Relaxed structures: MnFe6Ga6

In MnFe6Ga6, every Fe atom was replaced by Cr, Co or Os. Each began in the structure of MnFe6Ga6, and the atoms and the lattice relaxed within its symmetry.

MnFe6Ga6 (Immm), spin-polarized, relaxed in PBEsol (GPAW):
{"group": "Immm", "cell": {"a": 4.911, "b": 8.283, "c": 8.499}, "sites": [["Fe", "4h", 0, 0.2524, 0.5], ["Fe", "8k", 0.25, 0.25, 0.25], ["Ga", "4g", 0, 0.3113, 0], ["Ga", "4i", 0, 0, 0.3345], ["Ga", "4j", 0, 0.5, 0.3321], ["Mn", "2a", 0, 0, 0]]}

MnCr6Ga6 (Immm), spin-polarized, relaxed in PBEsol (GPAW):
{"group": "Immm", "cell": {"a": 4.925, "b": 8.503, "c": 8.539}, "sites": [["Cr", "4h", 0, 0.2532, 0.5], ["Cr", "8k", 0.25, 0.25, 0.25], ["Ga", "4g", 0, 0.306, 0], ["Ga", "4i", 0, 0, 0.3365], ["Ga", "4j", 0, 0.5, 0.3302], ["Mn", "2a", 0, 0, 0]]}

MnCo6Ga6 (Immm), spin-polarized, relaxed in PBEsol (GPAW):
{"group": "Immm", "cell": {"a": 4.894, "b": 8.021, "c": 8.459}, "sites": [["Co", "4h", 0, 0.2539, 0.5], ["Co", "8k", 0.25, 0.25, 0.25], ["Ga", "4g", 0, 0.3186, 0], ["Ga", "4i", 0, 0, 0.3351], ["Ga", "4j", 0, 0.5, 0.3311], ["Mn", "2a", 0, 0, 0]]}

MnOs6Ga6 (Immm), spin-polarized, unstable to distortion according to a learned potential, relaxed in PBEsol (GPAW) (doubtful: it relaxed to a cell whose proportions differ from the given one's by over 8%):
{"group": "Immm", "cell": {"a": 5.054, "b": 8.358, "c": 9.545}, "sites": [["Ga", "4g", 0, 0.3417, 0], ["Ga", "4i", 0, 0, 0.3487], ["Ga", "4j", 0, 0.5, 0.3377], ["Mn", "2a", 0, 0, 0], ["Os", "4h", 0, 0.2596, 0.5], ["Os", "8k", 0.25, 0.25, 0.25]]}

MnOs6Ga6 (Immm), held on the lattice of MnFe6Ga6, spin-polarized, relaxed in r2SCAN (VASP):
{"group": "Immm", "cell": {"a": 4.951, "b": 8.412, "c": 8.555}, "sites": [["Ga", "4g", 0, 0.3545, 0], ["Ga", "4i", 0, 0, 0.3372], ["Ga", "4j", 0, 0.5, 0.3296], ["Mn", "2a", 0, 0, 0], ["Os", "4h", 0, 0.2564, 0.5], ["Os", "8k", 0.25, 0.25, 0.25]]}

MnOs6Ga6 (Immm), held on the lattice of MnFe6Ga6, spin-polarized, relaxed in PBEsol (GPAW):
{"group": "Immm", "cell": {"a": 4.911, "b": 8.283, "c": 8.498}, "sites": [["Ga", "4g", 0, 0.3529, 0], ["Ga", "4i", 0, 0, 0.3374], ["Ga", "4j", 0, 0.5, 0.3288], ["Mn", "2a", 0, 0, 0], ["Os", "4h", 0, 0.2576, 0.5], ["Os", "8k", 0.25, 0.25, 0.25]]}
